BaAuSi (P63/mmc)

BaAuSi was modelled from BaCuSi (P63/mmc) by replacing Cu by Au.

The geometry is from r2SCAN (our DFT code, 500 eV cutoff) under symmetry constraints. Values from the hybrid HSE06 (our DFT code) follow a separate relaxation.

Computing times, on virtual CPUs of a shared AMD EPYC server
Method | k-points | One run
r2SCAN (our DFT code) | 10×10×4 | 68 s on 1 CPU
r2SCAN+SOC (our DFT code) | 10×10×4 | 81 s on 1 CPU
HSE06 (our DFT code) | 8×8×3 | 52 s on 4 CPUs
HSE12s+SOC (our DFT code) | 8×8×3 | 2.7 min on 12 CPUs
One run is the wall time to compute the 6-atom cell from scratch, at fixed geometry with those k-points, plus any analysis of its bands, orbitals and charges, which differs between methods.

The plasma energy is the unscreened one, from the bands' slopes on the Fermi surface, which was sampled on a fine grid of its own, and not on the k-mesh. It is not the plasmon's energy, which is shifted by transitions between bands. Among metals that have been measured, Drude fits to optical data mostly come within 10% of such values for simple and noble metals. They are up to about 40% lower for transition metals and their compounds, and lower still for strongly correlated ones. The mean over directions is a root mean square, and can be far from the value in any one direction: here the values in the basal plane and along c differ by a factor of up to 3.4. Spin-orbit coupling can matter with Au: in tests on metals with 5d elements, it lowered the plasma energy by 5% typically and 17% at most. The resistivity is only the part that phonons cause in a perfect, ordered crystal, by the Boltzmann equation with harmonic phonons and no thermal expansion. In tests, half of 74 compounds measured 1.1 to 2 times r2SCAN's value, or 1.2 to 2.1 times PBEsol's, in part from their defects. A quarter measured more, carbides often several times as much, and a few about a third less than was computed. Spin-orbit coupling is left out, and can matter with Au: in tests with Ta, W, Re, Ir and Pt, leaving it out put the resistivity 4 to 36% low. The mean over directions is the inverse of the mean conductivity, and is near a polycrystal's value. HSE06 tends to make a metal's bands too wide and its moments too large, so a GGA is often nearer to measurement.

Formation energy (eV/atom): r2SCAN gives −0.667, HSE06 gives −0.571
Volume per atom (Å³): r2SCAN gives 27.21, HSE06 gives 27.29
Resistivity from phonons at 300 K (mean over directions), in μΩ cm: r2SCAN gives 34.6
Drude plasma energy (mean over directions), in eV: r2SCAN gives 4.62

It has no band gap in r2SCAN. It has none in HSE06 or HSE12s+SOC either. Local-orbital BLYP in the program SIESTA disagrees on the volume per atom, giving 29.58 Å³.

At 0 K, r2SCAN finds no imaginary vibration in a supercell of 192 atoms.

Hexagonal, P63/mmc (No. 194), with a = 4.337 Å, c = 10.026 Å
Si 2d (2/3, 1/3, 1/4)
Au 2c (1/3, 2/3, 1/4)
Ba 2a (0, 0, 0)